Relaxed structures: Cs2CaCd2Te4

In Cs2CaCd2Te4, every Cd atom was replaced by Mg, Mn, Zn or Pb. Each began in the structure of Cs2CaCd2Te4, and the atoms and the lattice relaxed within its symmetry.

Cs2CaCd2Te4 (C2/m), relaxed in PBEsol (GPAW):
{"group": "C2/m", "cell": {"a": 17.135, "b": 4.58, "c": 8.842, "beta": 108.04}, "sites": [["Ca", "2a", 0, 0, 0], ["Cd", "4i", 0.1687, 0.5, 0.9743], ["Cs", "4i", 0.1266, 0, 0.5567], ["Te", "4i", 0.0124, 0.5, 0.7629], ["Te", "4i", 0.2022, 0, 0.1782]]}

Cs2CaMg2Te4 (C2/m), relaxed in PBEsol (GPAW):
{"group": "C2/m", "cell": {"a": 17.156, "b": 4.59, "c": 8.832, "beta": 108.0}, "sites": [["Ca", "2a", 0, 0, 0], ["Cs", "4i", 0.1253, 0, 0.5462], ["Mg", "4i", 0.171, 0.5, 0.9773], ["Te", "4i", 0.0168, 0.5, 0.7666], ["Te", "4i", 0.2032, 0, 0.1738]]}

Cs2CaMn2Te4 (C2/m), spin-polarized, not the ground state, relaxed in PBEsol (GPAW):
{"group": "C2/m", "cell": {"a": 16.864, "b": 4.526, "c": 8.798, "beta": 108.65}, "sites": [["Ca", "2a", 0, 0, 0], ["Cs", "4i", 0.1288, 0, 0.5492], ["Mn", "4i", 0.1729, 0.5, 0.9775], ["Te", "4i", 0.0215, 0.5, 0.7681], ["Te", "4i", 0.2025, 0, 0.1667]]}

Cs2CaZn2Te4 (C2/m), relaxed in PBEsol (GPAW):
{"group": "C2/m", "cell": {"a": 16.804, "b": 4.424, "c": 8.798, "beta": 108.39}, "sites": [["Ca", "2a", 0, 0, 0], ["Cs", "4i", 0.1296, 0, 0.5501], ["Te", "4i", 0.0204, 0.5, 0.7657], ["Te", "4i", 0.2035, 0, 0.1611], ["Zn", "4i", 0.1693, 0.5, 0.9723]]}

Cs2CaPb2Te4 (C2/m), relaxed in PBEsol (GPAW):
{"group": "C2/m", "cell": {"a": 19.056, "b": 4.468, "c": 9.37, "beta": 117.25}, "sites": [["Ca", "2a", 0, 0, 0], ["Cs", "4i", 0.1189, 0, 0.5615], ["Pb", "4i", 0.1891, 0.5, 0.0322], ["Te", "4i", 0.0255, 0.5, 0.7845], ["Te", "4i", 0.1851, 0, 0.2442]]}

Cs2CaMn2Te4 (C2/m), held on the lattice of Cs2CaCd2Te4, spin-polarized, relaxed in r2SCAN (VASP):
{"group": "C2/m", "cell": {"a": 17.552, "b": 4.661, "c": 9.023, "beta": 108.19}, "sites": [["Ca", "2a", 0, 0, 0], ["Cs", "4i", 0.1266, 0, 0.5458], ["Mn", "4i", 0.1733, 0.5, 0.9774], ["Te", "4i", 0.0239, 0.5, 0.7747], ["Te", "4i", 0.2025, 0, 0.1632]]}

Cs2CaMn2Te4 (C2/m), held on the lattice of Cs2CaCd2Te4, spin-polarized, relaxed in PBEsol (GPAW):
{"group": "C2/m", "cell": {"a": 17.135, "b": 4.58, "c": 8.842, "beta": 108.04}, "sites": [["Ca", "2a", 0, 0, 0], ["Cs", "4i", 0.1283, 0, 0.5493], ["Mn", "4i", 0.1729, 0.5, 0.9775], ["Te", "4i", 0.0238, 0.5, 0.7714], ["Te", "4i", 0.202, 0, 0.1632]]}
